Relaxed structures: NiSi

Shear strain was applied to NiSi between [100] and [001]. The strain is the decrease of the right angle between them, in hundredths of a radian. Only the atoms relaxed in the strained cells.

NiSi (Pnma), +2.25% shear strain between [100] and [001], relaxed in PBE (VASP):
{"group": "P2_1/m", "cell": {"a": 5.144, "b": 3.391, "c": 5.602, "beta": 91.29}, "sites": [["Ni", "2e", 0.0092, 0.75, 0.1892], ["Ni", "2e", 0.4917, 0.25, 0.6877], ["Si", "2e", 0.1798, 0.75, 0.586], ["Si", "2e", 0.322, 0.25, 0.085]]}

NiSi (Pnma), +4.5% shear strain between [100] and [001], relaxed in PBE (VASP):
{"group": "P2_1/m", "cell": {"a": 5.145, "b": 3.391, "c": 5.603, "beta": 92.58}, "sites": [["Ni", "2e", 0.0098, 0.75, 0.1898], ["Ni", "2e", 0.492, 0.25, 0.6867], ["Si", "2e", 0.1804, 0.75, 0.5868], ["Si", "2e", 0.3232, 0.25, 0.0848]]}

NiSi (Pnma), +6.75% shear strain between [100] and [001], relaxed in PBE (VASP):
{"group": "P2_1/m", "cell": {"a": 5.146, "b": 3.391, "c": 5.605, "beta": 93.87}, "sites": [["Ni", "2e", 0.0106, 0.75, 0.1902], ["Ni", "2e", 0.4921, 0.25, 0.6857], ["Si", "2e", 0.1807, 0.75, 0.5878], ["Si", "2e", 0.3246, 0.25, 0.0846]]}
